Crystal record: Cd2Zn2SeSTe2 (P3m1)

This crystal was built from HgZnSeTe (P3m1; itself made from ZnTe by substitution) by making a 1 + 1 superlattice of Se and S (0001) planes (on the ordered crystal's own axes), then replacing Hg by Cd.

The geometry is from PBEsol (GPAW, 550 eV cutoff) under symmetry constraints. Single-point runs followed with the hybrid HSE06 (VASP). Values from optB88-vdW+U (VASP; U = 5 eV on Zn d) and the machine-learned potential PET-OMat-S follow a separate relaxation.

Computing times, on virtual CPUs of a shared server
Method | k-points | One run
PBEsol (GPAW) | 7×7×2 | 3.9 min on 2 CPUs
optB88-vdW+U (VASP) | 7×7×2 | not given
HSE06 (VASP) | 4×4×1 | not given
PET-OMat-S | n/a | under 1 s on 1 CPU
One run is the wall time to compute the 8-atom cell from scratch, at fixed geometry with those k-points, plus any analysis of its bands, orbitals and charges, which differs between methods.

Spin-orbit coupling is left out of the properties listed below, though the crystal holds Te. The formation energy's elemental references include the S8 molecule.

Trigonal, P3m1 (No. 156), with a = 4.241 Å, c = 13.873 Å
Zn 1b (1/3, 2/3, 0.0144), 1b (1/3, 2/3, 0.5037)
S 1b (1/3, 2/3, 0.1817)
Se 1b (1/3, 2/3, 0.6796)
Te 1c (2/3, 1/3, 0.4386), 1c (2/3, 1/3, 0.9481)
Cd 1c (2/3, 1/3, 0.2367), 1c (2/3, 1/3, 0.7471)

Property | Method and value
Band gap (eV) | PBEsol gives 0.62, HSE06 gives 1.65, optB88-vdW+U gives 0.59
Formation energy (eV/atom) | PBEsol gives −0.508, PET-OMat-S gives −0.563
Volume per atom (Å³) | PBEsol gives 27.01, optB88-vdW+U gives 28.26, PET-OMat-S gives 28.76
Bulk modulus (GPa) | PET-OMat-S gives 45
Harmonic-mean electron mass (m_e) | PBEsol gives 0.092, optB88-vdW+U gives 0.086
Harmonic-mean hole mass (m_e) | PBEsol gives 0.20, optB88-vdW+U gives 0.20

In PBEsol the gap is direct; the valence edge is mainly Te p.

At 0 K, PET-OMat-S finds no imaginary vibration in a supercell of 32 atoms.